V6WSn (Pm-3)

V6WSn was built from V6WGe (Pm-3) by replacing Ge by Sn.

r2SCAN: meta-GGA DFT, gave the structure
HSE06: hybrid DFT, relaxed for itself

Computing times, on virtual CPUs of a shared AMD EPYC server
Method | k-points | One run
r2SCAN | 8×8×8 | 42 s on 1 CPU
r2SCAN+SOC | 8×8×8 | 2.3 min on 12 CPUs
HSE12 | 7×7×7 | 36 s on 6 CPUs
HSE06 | 7×7×7 | 31 s on 6 CPUs
PBEsol+DMFT (w2dynamics) | 10×10×10 | not given
One run is the wall time to compute the 8-atom cell from scratch, at fixed geometry with those k-points, plus any analysis of its bands, orbitals and charges, which differs between methods. DMFT's k-points and times are for primitive cells, which can have fewer atoms, and one run covers its bands and all the iterations of its loop.

The resistivity is only the part that phonons cause in a perfect, ordered crystal, by the Boltzmann equation with harmonic phonons and no thermal expansion. In tests, half of 74 compounds measured 1.1 to 2 times r2SCAN's value, or 1.2 to 2.1 times PBEsol's, in part from their defects. A quarter measured more, carbides often several times as much, and a few about a third less than was computed. Spin-orbit coupling is left out, and can matter with W: in tests with Ta, W, Re, Ir and Pt, leaving it out put the resistivity 4 to 36% low. With a mean free path under about 3 nm a real metal's resistivity begins to saturate. That is left out, and may be why PBEsol puts titanium's and vanadium's about 25% high. Vanadium's is 60% high in r2SCAN, which makes its coupling too strong. HSE06 tends to make a metal's bands too wide and its moments too large, so a GGA is often nearer to measurement.

data_V6WSn
_symmetry_space_group_name_H-M 'Pm-3'
_symmetry_Int_Tables_number 200
_cell_length_a 4.879
_cell_length_b 4.879
_cell_length_c 4.879
_cell_angle_alpha 90
_cell_angle_beta 90
_cell_angle_gamma 90
loop_
_atom_site_label
_atom_site_fract_x
_atom_site_fract_y
_atom_site_fract_z
V1 0 0.5 0.2383
Sn1 0.5 0.5 0.5
W1 0 0 0

Formation energy (eV/atom): r2SCAN gives −0.051, HSE06 gives −0.070
Volume per atom (Å³): r2SCAN gives 14.52, HSE06 gives 14.30
Resistivity from phonons at 300 K (mean over directions), in μΩ cm: r2SCAN gives 70.3
Bulk modulus (GPa): HSE06 gives 205

It has no band gap in r2SCAN, and the states at the Fermi level are mainly V d. It has none in HSE12 or HSE06 either. Dynamical mean-field theory (PBEsol+DMFT in w2dynamics; U = 4.9 eV and J = 0.64 eV on V d) describes the paramagnet at 600 K. Such results depend on U and J. The paramagnet is a Fermi liquid. It has a mass enhancement of 1.3 and no large unscreened d moment.

At 0 K, r2SCAN finds no imaginary vibration in a supercell of 216 atoms.